Relaxed structures: Ba2GaSe

Shear strain was applied to Ba2GaSe between [100] and [001]. The strain is the decrease of the right angle between them, in hundredths of a radian. Indices refer to the conventional cell of the ordered crystal (Cmcm). Only the atoms relaxed in the strained cells.

Ba2GaSe (Cmcm), relaxed in PBEsol (GPAW):
{"group": "Cmcm", "cell": {"a": 4.656, "b": 27.068, "c": 4.542}, "sites": [["Ba", "4c", 0, 0.07, 0.25], ["Ba", "4c", 0, 0.3109, 0.25], ["Ga", "4c", 0, 0.4738, 0.25], ["Se", "4c", 0, 0.1913, 0.25]]}

Ba2GaSe (Cmcm), +1.5% shear strain between [100] and [001], relaxed in r2SCAN (VASP):
{"group": "C2/c", "cell": {"a": 4.78, "b": 27.325, "c": 4.548, "beta": 90.86}, "sites": [["Ba", "4e", 0, 0.069, 0.25], ["Ba", "4e", 0, 0.3112, 0.25], ["Ga", "4e", 0, 0.4747, 0.25], ["Se", "4e", 0, 0.1911, 0.25]]}

Ba2GaSe (Cmcm), +1.5% shear strain between [100] and [001], relaxed in PBEsol (GPAW):
{"group": "C2/c", "cell": {"a": 4.649, "b": 27.084, "c": 4.546, "beta": 90.86}, "sites": [["Ba", "4e", 0, 0.0701, 0.25], ["Ba", "4e", 0, 0.3108, 0.25], ["Ga", "4e", 0, 0.4737, 0.25], ["Se", "4e", 0, 0.1913, 0.25]]}

Ba2GaSe (Cmcm), +3% shear strain between [100] and [001], relaxed in r2SCAN (VASP):
{"group": "C2/c", "cell": {"a": 4.781, "b": 27.325, "c": 4.548, "beta": 91.72}, "sites": [["Ba", "4e", 0, 0.069, 0.25], ["Ba", "4e", 0, 0.3112, 0.25], ["Ga", "4e", 0, 0.4747, 0.25], ["Se", "4e", 0, 0.1911, 0.25]]}

Ba2GaSe (Cmcm), +3% shear strain between [100] and [001], relaxed in PBEsol (GPAW):
{"group": "C2/c", "cell": {"a": 4.649, "b": 27.084, "c": 4.546, "beta": 91.72}, "sites": [["Ba", "4e", 0, 0.0701, 0.75], ["Ba", "4e", 0, 0.3108, 0.75], ["Ga", "4e", 0, 0.4737, 0.75], ["Se", "4e", 0, 0.1913, 0.75]]}

Ba2GaSe (Cmcm), +4.5% shear strain between [100] and [001], relaxed in r2SCAN (VASP):
{"group": "C2/c", "cell": {"a": 4.781, "b": 27.325, "c": 4.549, "beta": 92.58}, "sites": [["Ba", "4e", 0, 0.0691, 0.25], ["Ba", "4e", 0, 0.3112, 0.25], ["Ga", "4e", 0, 0.4746, 0.25], ["Se", "4e", 0, 0.1911, 0.25]]}

Ba2GaSe (Cmcm), +4.5% shear strain between [100] and [001], relaxed in PBEsol (GPAW):
{"group": "C2/c", "cell": {"a": 4.65, "b": 27.084, "c": 4.547, "beta": 92.58}, "sites": [["Ba", "4e", 0, 0.0701, 0.25], ["Ba", "4e", 0, 0.3108, 0.25], ["Ga", "4e", 0, 0.4738, 0.25], ["Se", "4e", 0, 0.1913, 0.25]]}
